Relaxed structures: W

A uniaxial stress strained pure W along [111]. Positive strain is tensile. The atoms and the rest of the lattice relaxed, so that the only stress is the imposed one.

W (Im-3m), relaxed in optB86b-vdW (VASP):
{"group": "Im-3m", "cell": {"a": 3.162}, "sites": [["W", "2a", 0, 0, 0]]}

W (Im-3m), -0.5% uniaxial strain along [111], relaxed in r2SCAN (our DFT code):
{"group": "R-3m", "cell": {"a": 4.489, "c": 2.73}, "sites": [["W", "3a", 0, 0, 0]]}

W (Im-3m), -0.5% uniaxial strain along [111], relaxed in PBEsol (our DFT code):
{"group": "R-3m", "cell": {"a": 4.466, "c": 2.717}, "sites": [["W", "3a", 0, 0, 0]]}

W (Im-3m), -0.5% uniaxial strain along [111], relaxed in optB86b-vdW (VASP):
{"group": "R-3m", "cell": {"a": 4.479, "c": 2.725}, "sites": [["W", "3a", 0, 0, 0]]}

W (Im-3m), -0.5% uniaxial strain along [111], relaxed in TM (VASP):
{"group": "R-3m", "cell": {"a": 4.485, "c": 2.729}, "sites": [["W", "3a", 0, 0, 0]]}

W (Im-3m), -0.5% uniaxial strain along [111], relaxed in r2SCAN+rVV10 (VASP):
{"group": "R-3m", "cell": {"a": 4.465, "c": 2.716}, "sites": [["W", "3a", 0, 0, 0]]}

W (Im-3m), +0.5% uniaxial strain along [111], relaxed in r2SCAN (our DFT code):
{"group": "R-3m", "cell": {"a": 4.473, "c": 2.758}, "sites": [["W", "3a", 0, 0, 0]]}

W (Im-3m), +0.5% uniaxial strain along [111], relaxed in PBEsol (our DFT code):
{"group": "R-3m", "cell": {"a": 4.452, "c": 2.744}, "sites": [["W", "3a", 0, 0, 0]]}

W (Im-3m), +0.5% uniaxial strain along [111], relaxed in optB86b-vdW (VASP):
{"group": "R-3m", "cell": {"a": 4.464, "c": 2.752}, "sites": [["W", "3a", 0, 0, 0]]}

W (Im-3m), +0.5% uniaxial strain along [111], relaxed in TM (VASP):
{"group": "R-3m", "cell": {"a": 4.471, "c": 2.756}, "sites": [["W", "3a", 0, 0, 0]]}

W (Im-3m), +0.5% uniaxial strain along [111], relaxed in r2SCAN+rVV10 (VASP):
{"group": "R-3m", "cell": {"a": 4.45, "c": 2.743}, "sites": [["W", "3a", 0, 0, 0]]}

W (Im-3m), +1% uniaxial strain along [111], relaxed in r2SCAN (our DFT code):
{"group": "R-3m", "cell": {"a": 4.466, "c": 2.771}, "sites": [["W", "3a", 0, 0, 0]]}

W (Im-3m), +1% uniaxial strain along [111], relaxed in PBEsol (our DFT code):
{"group": "R-3m", "cell": {"a": 4.446, "c": 2.758}, "sites": [["W", "3a", 0, 0, 0]]}

W (Im-3m), +1% uniaxial strain along [111], relaxed in optB86b-vdW (VASP):
{"group": "R-3m", "cell": {"a": 4.457, "c": 2.766}, "sites": [["W", "3a", 0, 0, 0]]}

W (Im-3m), +1% uniaxial strain along [111], relaxed in TM (VASP):
{"group": "R-3m", "cell": {"a": 4.464, "c": 2.77}, "sites": [["W", "3a", 0, 0, 0]]}

W (Im-3m), +1% uniaxial strain along [111], relaxed in r2SCAN+rVV10 (VASP):
{"group": "R-3m", "cell": {"a": 4.443, "c": 2.757}, "sites": [["W", "3a", 0, 0, 0]]}

W (Im-3m), +1% uniaxial strain along [111], other dimensions held, relaxed in r2SCAN (our DFT code):
{"group": "R-3m", "cell": {"a": 4.481, "c": 2.771}, "sites": [["W", "3a", 0, 0, 0]]}

W (Im-3m), +1% uniaxial strain along [111], other dimensions held, relaxed in PBEsol (our DFT code):
{"group": "R-3m", "cell": {"a": 4.459, "c": 2.758}, "sites": [["W", "3a", 0, 0, 0]]}

W (Im-3m), +1% uniaxial strain along [111], other dimensions held, relaxed in optB86b-vdW (VASP):
{"group": "R-3m", "cell": {"a": 4.471, "c": 2.766}, "sites": [["W", "3a", 0, 0, 0]]}

W (Im-3m), +1% uniaxial strain along [111], other dimensions held, relaxed in TM (VASP):
{"group": "R-3m", "cell": {"a": 4.478, "c": 2.77}, "sites": [["W", "3a", 0, 0, 0]]}

W (Im-3m), +1% uniaxial strain along [111], other dimensions held, relaxed in r2SCAN+rVV10 (VASP):
{"group": "R-3m", "cell": {"a": 4.458, "c": 2.757}, "sites": [["W", "3a", 0, 0, 0]]}
